Relaxed structures: RhCo8S8

In RhCo8S8, one Co atom in 16 was replaced by Mn or Zn. All runs used one cell of 34 atoms, in which the atoms and the lattice relaxed.

Mn substituting for Co in RhCo8S8 (I4/mmm), 1 in 16, spin-polarized, relaxed in r2SCAN (doubtful):
34
Lattice="-4.9399 0 4.9399 -4.9544 -0.0081 -4.9544 -0.0082 -9.9175 -0.0082" pbc="T T T"
S -4.95 -7.523 -4.95
S -4.946 -2.4 -4.946
Rh -4.939 -0.023 -4.939
Co -6.206 -6.185 -3.694
Co -3.722 -6.179 -3.722
Co -6.182 -3.682 -3.703
Co -3.709 -3.702 -3.709
S -2.598 -7.576 -2.598
S -7.418 -2.461 -2.478
S -2.48 -2.485 -2.48
S -4.944 -0.035 -2.524
S -4.961 -4.933 -2.411
Co -6.207 -8.683 -1.267
Mn -1.322 -6.272 -1.322
Co -8.634 -6.185 -1.267
Co -3.739 -8.721 -1.225
Co -8.643 -3.682 -1.243
Co -1.229 -3.677 -1.229
Co -6.185 -1.263 -1.245
Co -3.69 -1.269 -1.241
S -4.954 -7.384 -0.015
S -7.351 -4.933 -0.021
Rh -4.955 -4.928 -0.016
S -2.564 -4.903 0.024
S -4.94 -2.535 0
S -7.464 -0.035 -0.004
S -2.406 -0.021 0.003
Co -6.165 -8.721 1.201
Co -3.712 -8.683 1.228
Co -6.181 -1.269 1.25
Co -3.699 -1.249 1.241
S -4.916 -4.903 2.376
S -2.481 -7.452 2.459
S -4.937 -0.021 2.534

Mn substituting for Co in RhCo8S8 (I4/mmm), 1 in 16, spin-polarized, relaxed in PBEsol:
34
Lattice="-4.8814 0 4.8814 -4.87 0.0124 -4.87 0.0124 -9.7542 0.0124" pbc="T T T"
Rh -4.862 0.005 -4.862
Co -6.102 -6.099 -3.611
Co -3.642 -6.075 -3.642
Co -3.637 -3.617 -3.637
S -4.871 0.007 -2.498
S -7.296 -7.315 -2.415
S -2.44 -7.299 -2.44
S -4.868 -4.857 -2.356
S -2.431 -2.416 -2.431
Co -6.09 -8.517 -1.209
Co -3.626 -8.515 -1.212
Co -8.492 -6.099 -1.221
Mn -1.224 -6.106 -1.224
Co -1.23 -3.623 -1.23
Co -6.107 -1.23 -1.226
Co -3.643 -1.224 -1.22
S -0.002 -7.387 -0.002
S -4.856 -7.242 0.025
S -7.237 -4.857 0.014
Rh -4.875 -4.861 0.007
S -2.509 -4.885 -0.006
S -4.874 -2.505 0.007
S -0.001 -2.362 -0.001
S -7.379 0.007 0.011
S -2.364 0 0.01
Co -3.632 -8.537 1.25
Co -1.222 -3.647 1.231
Co -6.101 -1.224 1.239
Co -3.638 -1.24 1.244
Co -6.093 -8.515 1.255
S -4.888 -4.885 2.373
S -2.44 -2.461 2.442
S -4.872 0 2.518
Co -3.651 -3.647 3.66

Zn substituting for Co in RhCo8S8 (I4/mmm), 1 in 16, relaxed in r2SCAN:
34
Lattice="-4.9235 0 4.9235 -4.9421 -0.0219 -4.9421 -0.0219 -9.8654 -0.0219" pbc="T T T"
S -4.878 -7.504 -4.878
S -4.93 -2.421 -4.93
Rh -4.92 -0.024 -4.92
Co -3.723 -6.157 -3.723
Co -6.177 -3.671 -3.678
Co -3.698 -3.71 -3.698
S -2.609 -7.559 -2.609
S -2.473 -2.503 -2.473
S -7.387 -2.443 -2.463
S -4.941 -0.037 -2.514
S -4.951 -4.94 -2.427
Zn -1.358 -6.259 -1.358
Co -6.224 -8.626 -1.301
Co -8.601 -3.671 -1.254
Co -3.751 -8.68 -1.245
Co -1.238 -3.704 -1.238
Co -6.167 -1.255 -1.244
Co -3.674 -1.279 -1.248
S -4.966 -7.355 -0.042
S -7.35 -4.94 -0.028
Rh -4.939 -4.917 -0.016
S -4.929 -2.519 -0.006
S -7.438 -0.037 -0.018
S -2.406 -0.02 -0.001
S -2.563 -4.82 0.083
Co -6.169 -8.68 1.173
Co -3.719 -8.631 1.205
Co -1.273 -6.163 1.213
Co -6.172 -1.279 1.25
Co -3.683 -1.25 1.24
S -2.508 -7.401 2.416
S -4.84 -4.82 2.36
S -4.925 -0.02 2.517
Co -3.71 -6.163 3.65

Zn substituting for Co in RhCo8S8 (I4/mmm), 1 in 16, relaxed in PBEsol:
34
Lattice="-4.8888 0 4.8888 -4.9061 -0.0204 -4.9061 -0.0203 -9.7957 -0.0203" pbc="T T T"
S -4.893 -2.395 -4.893
Rh -4.886 -0.02 -4.886
S -4.841 -7.462 -4.841
Co -3.692 -6.115 -3.692
Co -3.667 -3.677 -3.667
Co -6.135 -3.642 -3.648
S -2.595 -7.512 -2.595
S -4.906 -0.035 -2.506
S -4.914 -4.903 -2.402
S -2.449 -2.487 -2.449
S -7.333 -2.423 -2.445
Co -6.181 -8.561 -1.292
Zn -1.347 -6.213 -1.347
Co -3.721 -8.616 -1.236
Co -1.226 -3.684 -1.226
Co -8.537 -3.642 -1.246
Co -3.646 -1.27 -1.241
Co -6.122 -1.245 -1.233
S -4.929 -7.295 -0.04
S -7.29 -4.903 -0.026
Rh -4.904 -4.886 -0.015
S -4.893 -2.511 -0.004
S -7.395 -0.035 -0.017
S -2.381 -0.019 0
S -2.557 -4.786 0.085
Co -6.125 -8.616 1.168
Co -3.686 -8.566 1.203
Co -1.262 -6.12 1.2
Co -6.13 -1.27 1.243
Co -3.656 -1.242 1.233
S -4.804 -4.786 2.332
S -2.487 -7.34 2.401
S -4.889 -0.019 2.508
Co -3.689 -6.12 3.627
